Crystal record: ScZrP2 (Fd-3m)

This crystal was modelled from ScZrP2 (R-3m) by rearranging the Sc and Zr atoms into a pattern of space group Fd-3m.

How was it computed?
We optimised the atoms and lattice with plane-wave r2SCAN in VASP, keeping the symmetry. For comparison we relaxed it with PBEsol (GPAW) and the machine-learned potential MACE-MPA-0.

Computing times, on virtual CPUs of a shared Intel Xeon server
Method | k-points | One run
r2SCAN (VASP) | 6×6×6 | not given
r2SCAN (GPAW) | 6×6×6 | 2.5 h on 8 CPUs
PBEsol (GPAW) | 6×6×6 | 32 min on 8 CPUs
MS-B86bl (VASP) | 6×6×6 | not given
MACE-MPA-0 | n/a | 1.1 s on 1 CPU
One run is the wall time to compute the 16-atom cell from scratch, at fixed geometry with those k-points, plus any analysis of its bands, orbitals and charges, which differs between methods.

The formation energy's elemental references include orthorhombic P. The density of states is a broadened average over interpolated bands, and can be 20% or more from the value at the Fermi level itself.

Where are the atoms?
The crystal is cubic (Fd-3m). Its primitive cell in POSCAR format:
ScZrP2
1.0
7.4955 0.0078 -0.0221
-3.741 -6.4952 0.011
-3.7681 2.1599 -6.109
P Sc Zr
8 4 4
Direct
0.4981 0.7495 0.2476
0.4981 0.2486 0.2476
0.9991 0.7495 0.2476
0.9981 0.249 0.2472
0.9981 0.249 0.7481
0.9991 0.7495 0.7486
0.4991 0.249 0.7481
0.4991 0.75 0.7481
0.9986 0.9993 0.9979
0.9986 0.4993 0.9979
0.4986 0.9993 0.9979
0.4986 0.9993 0.4979
0.4986 0.4993 0.9979
0.9986 0.9993 0.4979
0.9986 0.4993 0.4979
0.4986 0.4993 0.4979

What does the calculation predict?
Property | Method and value
Formation energy (eV/atom) | r2SCAN gives −1.632, PBEsol gives −1.535, MACE-MPA-0 gives −1.457
Volume per atom (Å³) | r2SCAN gives 18.61, PBEsol gives 17.93, MACE-MPA-0 gives 18.31
Bulk modulus (GPa) | MACE-MPA-0 gives 110
Density of states within 0.4 eV of E_F (states/eV per atom) | r2SCAN gives 0.35, PBEsol gives 0.35

It has no band gap in r2SCAN, and the states at the Fermi level are mainly Zr d and Sc d.

What is known of its stability?
At 0 K, MACE-MPA-0 finds no imaginary vibration at the zone centre.